Trigonal MgHgSnGeO6 from first principles

This crystal was derived from MgZnGe2O6 (R3; itself made from MgGeO3 by substitution) by replacing 50% of the Ge by Sn in an ordered pattern, then replacing Zn by Hg.

How was it computed?
PBEsol: plane-wave DFT (VASP), gave the structure
SevenNet-l3i5: machine-learned potential, relaxed for itself
TPSS: meta-GGA DFT (VASP), at the PBEsol geometry
PW91: plane-wave DFT (GPAW), at the PBEsol geometry

Computing times, on virtual CPUs of a shared server
Method | k-points | One run
PBEsol (VASP) | 8×8×8 | not given
PW91 (GPAW) | 8×8×8 | 8.1 min on 2 CPUs
TPSS (VASP) | 8×8×8 | not given
SevenNet-l3i5 | n/a | 1.1 s on 1 CPU
One run is the wall time to compute the 10-atom cell from scratch, at fixed geometry with those k-points, plus any analysis of its bands, orbitals and charges, which differs between methods.

Spin-orbit coupling is left out of the properties listed below, though the crystal holds Hg.

Where are the atoms?
The crystal is trigonal (R3). Its primitive cell in fractional coordinates:
a, b, c = 5.651, 5.651, 5.651 Å; α, β, γ = 55.46°, 55.46°, 55.46°
O 0.4703 0.7477 0.0678
O 0.0678 0.4703 0.7477
O 0.7477 0.0678 0.4703
O 0.5793 0.1727 0.9946
O 0.1727 0.9946 0.5793
O 0.9946 0.5793 0.1727
Mg 0.3588 0.3588 0.3588
Hg 0.6167 0.6167 0.6167
Sn 0.1488 0.1488 0.1488
Ge 0.8433 0.8433 0.8433

Mg has 6 O at 2.06 to 2.23 Å; Sn has 6 O at 2.05 to 2.13 Å; Hg has 6 O at 2.22 to 2.61 Å.

What is known of its stability?
At 0 K, SevenNet-l3i5 finds no imaginary vibration in a supercell of 80 atoms.

What does the calculation predict?
Property | Method and value
Band gap (eV) | PBEsol gives 1.26, TPSS gives 1.38, PW91 gives 1.40
Formation energy (eV/atom) | PBEsol gives −1.682, SevenNet-l3i5 gives −1.545
Volume per atom (Å³) | PBEsol gives 11.42, SevenNet-l3i5 gives 11.92
Bulk modulus (GPa) | SevenNet-l3i5 gives 127
Harmonic-mean electron mass (m_e) | PBEsol gives 0.211

In PBEsol the gap is nearly direct; the valence edge is mainly O p.